Tetragonal TiVCo4Sn2 from first principles

TiVCo4Sn2 was derived from TiCo2Sn (Fm-3m) by making a 1 + 1 superlattice of Ti and V (001) planes.

Method
The geometry is from PBEsol (VASP, 500 eV cutoff) under symmetry constraints. Single-point runs followed with rSCAN (GPAW) and LDA (Quantum ESPRESSO). Values from the machine-learned potential PET-OMat-S follow a separate relaxation.

Computing times, on virtual CPUs of a shared server
Method | k-points | One run
PBEsol (VASP) | 9×9×7 | not given
LDA (Quantum ESPRESSO) | 9×9×7 | 6.4 min on 12 CPUs
LDA (VWN) (FLEUR) | 9×9×7 | not given
rSCAN (GPAW) | 9×9×7 | not given
PET-OMat-S | n/a | under 1 s on 1 CPU
One run is the wall time to compute the 8-atom cell from scratch, at fixed geometry with those k-points, plus any analysis of its bands, orbitals and charges, which differs between methods.

The density of states is a broadened average over interpolated bands, and can be 20% or more from the value at the Fermi level itself. The orbitals' densities at the program's own Fermi level add up to more than the PBEsol density of states. Two such values in three are over 10% too low, and some by half. Bulk TiVCo4Sn2 (1 + 1 superlattice) was computed with parallel spins. At its relaxed geometry under PBEsol, one antiparallel start ends about 15 meV per magnetic atom higher, and no other order was tried.

Structure
The crystal is tetragonal, P4/mmm (No. 123), with a = 4.213 Å, c = 5.993 Å. Its sites are V 1c (1/2, 1/2, 0); Ti 1b (0, 0, 1/2); Co 4i (0, 1/2, 0.247); Sn 1a (0, 0, 0), 1d (1/2, 1/2, 1/2).

Stability
At 0 K, PET-OMat-S finds no imaginary vibration in a supercell of 64 atoms.

Properties
Property | Method and value
Formation energy (eV/atom) | PBEsol gives −0.273, PET-OMat-S gives −0.239
Spin moment per atom (μB) | PBEsol gives 0.60, rSCAN gives 0.63, LDA gives 0.51
Volume per atom (Å³) | PBEsol gives 13.29, PET-OMat-S gives 13.85
Bulk modulus (GPa) | PET-OMat-S gives 166
Density of states within 0.4 eV of E_F (states/eV per atom) | PBEsol gives 0.73, rSCAN gives 0.34, LDA gives 0.93

It has no band gap in PBEsol, and the states at the Fermi level are mainly Co d and V d. In Quantum ESPRESSO, PBEsol gives a formation energy of −0.231 eV/atom.